Relaxed structures: CdZn5S6

Hydrostatic pressure was applied to CdZn5S6. The atoms and the lattice relaxed at each pressure.

CdZn5S6 (P3m1), relaxed in PBE+D3(BJ) (SIESTA):
{"group": "P3m1", "cell": {"a": 3.836, "c": 18.932}, "sites": [["Cd", "1a", 0, 0, 0.3366], ["S", "1a", 0, 0, 0.4691], ["S", "1a", 0, 0, 0.7939], ["S", "1b", "1/3", "2/3", 0.1179], ["S", "1b", "1/3", "2/3", 0.6319], ["S", "1c", "2/3", "1/3", 0.2794], ["S", "1c", "2/3", "1/3", 0.9556], ["Zn", "1a", 0, 0, 0.6713], ["Zn", "1b", "1/3", "2/3", 0.5091], ["Zn", "1b", "1/3", "2/3", 0.995], ["Zn", "1c", "2/3", "1/3", 0.1572], ["Zn", "1c", "2/3", "1/3", 0.8331]]}

CdZn5S6 (P3m1), at 0.5 GPa, relaxed in r2SCAN (VASP):
{"group": "P3m1", "cell": {"a": 3.845, "c": 19.045}, "sites": [["Cd", "1a", 0, 0, 0.3367], ["S", "1a", 0, 0, 0.4691], ["S", "1a", 0, 0, 0.7936], ["S", "1b", "1/3", "2/3", 0.1177], ["S", "1b", "1/3", "2/3", 0.6318], ["S", "1c", "2/3", "1/3", 0.2788], ["S", "1c", "2/3", "1/3", 0.9554], ["Zn", "1a", 0, 0, 0.6716], ["Zn", "1b", "1/3", "2/3", 0.5094], ["Zn", "1b", "1/3", "2/3", 0.9955], ["Zn", "1c", "2/3", "1/3", 0.1572], ["Zn", "1c", "2/3", "1/3", 0.8332]]}

CdZn5S6 (P3m1), at 0.5 GPa, relaxed in PBEsol (GPAW):
{"group": "P3m1", "cell": {"a": 3.822, "c": 18.907}, "sites": [["Cd", "1a", 0, 0, 0.3367], ["S", "1a", 0, 0, 0.4685], ["S", "1a", 0, 0, 0.7935], ["S", "1b", "1/3", "2/3", 0.1183], ["S", "1b", "1/3", "2/3", 0.6314], ["S", "1c", "2/3", "1/3", 0.2796], ["S", "1c", "2/3", "1/3", 0.9556], ["Zn", "1a", 0, 0, 0.6711], ["Zn", "1b", "1/3", "2/3", 0.5087], ["Zn", "1b", "1/3", "2/3", 0.9956], ["Zn", "1c", "2/3", "1/3", 0.1578], ["Zn", "1c", "2/3", "1/3", 0.8332]]}

CdZn5S6 (P3m1), at 0.5 GPa, relaxed in PBE+D3(BJ) (SIESTA):
{"group": "P3m1", "cell": {"a": 3.828, "c": 18.901}, "sites": [["Cd", "1a", 0, 0, 0.3368], ["S", "1a", 0, 0, 0.4691], ["S", "1a", 0, 0, 0.7938], ["S", "1b", "1/3", "2/3", 0.1179], ["S", "1b", "1/3", "2/3", 0.6318], ["S", "1c", "2/3", "1/3", 0.2794], ["S", "1c", "2/3", "1/3", 0.9556], ["Zn", "1a", 0, 0, 0.6712], ["Zn", "1b", "1/3", "2/3", 0.509], ["Zn", "1b", "1/3", "2/3", 0.9951], ["Zn", "1c", "2/3", "1/3", 0.1573], ["Zn", "1c", "2/3", "1/3", 0.833]]}

CdZn5S6 (P3m1), at 1 GPa, relaxed in r2SCAN (VASP):
{"group": "P3m1", "cell": {"a": 3.837, "c": 19.009}, "sites": [["Cd", "1a", 0, 0, 0.3368], ["S", "1a", 0, 0, 0.4692], ["S", "1a", 0, 0, 0.7936], ["S", "1b", "1/3", "2/3", 0.1177], ["S", "1b", "1/3", "2/3", 0.6318], ["S", "1c", "2/3", "1/3", 0.2788], ["S", "1c", "2/3", "1/3", 0.9553], ["Zn", "1a", 0, 0, 0.6716], ["Zn", "1b", "1/3", "2/3", 0.5095], ["Zn", "1b", "1/3", "2/3", 0.9954], ["Zn", "1c", "2/3", "1/3", 0.1572], ["Zn", "1c", "2/3", "1/3", 0.8332]]}

CdZn5S6 (P3m1), at 1 GPa, relaxed in PBEsol (GPAW):
{"group": "P3m1", "cell": {"a": 3.813, "c": 18.871}, "sites": [["Cd", "1a", 0, 0, 0.3368], ["S", "1a", 0, 0, 0.4686], ["S", "1a", 0, 0, 0.7935], ["S", "1b", "1/3", "2/3", 0.1182], ["S", "1b", "1/3", "2/3", 0.6314], ["S", "1c", "2/3", "1/3", 0.2795], ["S", "1c", "2/3", "1/3", 0.9556], ["Zn", "1a", 0, 0, 0.6712], ["Zn", "1b", "1/3", "2/3", 0.5088], ["Zn", "1b", "1/3", "2/3", 0.9956], ["Zn", "1c", "2/3", "1/3", 0.1577], ["Zn", "1c", "2/3", "1/3", 0.8332]]}

CdZn5S6 (P3m1), at 1 GPa, relaxed in PBE+D3(BJ) (SIESTA):
{"group": "P3m1", "cell": {"a": 3.82, "c": 18.875}, "sites": [["Cd", "1a", 0, 0, 0.3369], ["S", "1a", 0, 0, 0.4691], ["S", "1a", 0, 0, 0.7938], ["S", "1b", "1/3", "2/3", 0.1179], ["S", "1b", "1/3", "2/3", 0.6317], ["S", "1c", "2/3", "1/3", 0.2794], ["S", "1c", "2/3", "1/3", 0.9556], ["Zn", "1a", 0, 0, 0.6712], ["Zn", "1b", "1/3", "2/3", 0.5089], ["Zn", "1b", "1/3", "2/3", 0.9951], ["Zn", "1c", "2/3", "1/3", 0.1574], ["Zn", "1c", "2/3", "1/3", 0.833]]}

CdZn5S6 (P3m1), at 1.5 GPa, relaxed in r2SCAN (VASP):
{"group": "P3m1", "cell": {"a": 3.828, "c": 18.974}, "sites": [["Cd", "1a", 0, 0, 0.3369], ["S", "1a", 0, 0, 0.4692], ["S", "1a", 0, 0, 0.7936], ["S", "1b", "1/3", "2/3", 0.1177], ["S", "1b", "1/3", "2/3", 0.6318], ["S", "1c", "2/3", "1/3", 0.2787], ["S", "1c", "2/3", "1/3", 0.9553], ["Zn", "1a", 0, 0, 0.6716], ["Zn", "1b", "1/3", "2/3", 0.5095], ["Zn", "1b", "1/3", "2/3", 0.9954], ["Zn", "1c", "2/3", "1/3", 0.1572], ["Zn", "1c", "2/3", "1/3", 0.8332]]}

CdZn5S6 (P3m1), at 1.5 GPa, relaxed in PBEsol (GPAW):
{"group": "P3m1", "cell": {"a": 3.805, "c": 18.837}, "sites": [["Cd", "1a", 0, 0, 0.3369], ["S", "1a", 0, 0, 0.4686], ["S", "1a", 0, 0, 0.7935], ["S", "1b", "1/3", "2/3", 0.1182], ["S", "1b", "1/3", "2/3", 0.6314], ["S", "1c", "2/3", "1/3", 0.2794], ["S", "1c", "2/3", "1/3", 0.9555], ["Zn", "1a", 0, 0, 0.6712], ["Zn", "1b", "1/3", "2/3", 0.5088], ["Zn", "1b", "1/3", "2/3", 0.9956], ["Zn", "1c", "2/3", "1/3", 0.1577], ["Zn", "1c", "2/3", "1/3", 0.8332]]}

CdZn5S6 (P3m1), at 1.5 GPa, relaxed in PBE+D3(BJ) (SIESTA):
{"group": "P3m1", "cell": {"a": 3.811, "c": 18.853}, "sites": [["Cd", "1a", 0, 0, 0.337], ["S", "1a", 0, 0, 0.4691], ["S", "1a", 0, 0, 0.7938], ["S", "1b", "1/3", "2/3", 0.1179], ["S", "1b", "1/3", "2/3", 0.6317], ["S", "1c", "2/3", "1/3", 0.2793], ["S", "1c", "2/3", "1/3", 0.9556], ["Zn", "1a", 0, 0, 0.6713], ["Zn", "1b", "1/3", "2/3", 0.5089], ["Zn", "1b", "1/3", "2/3", 0.9951], ["Zn", "1c", "2/3", "1/3", 0.1574], ["Zn", "1c", "2/3", "1/3", 0.833]]}
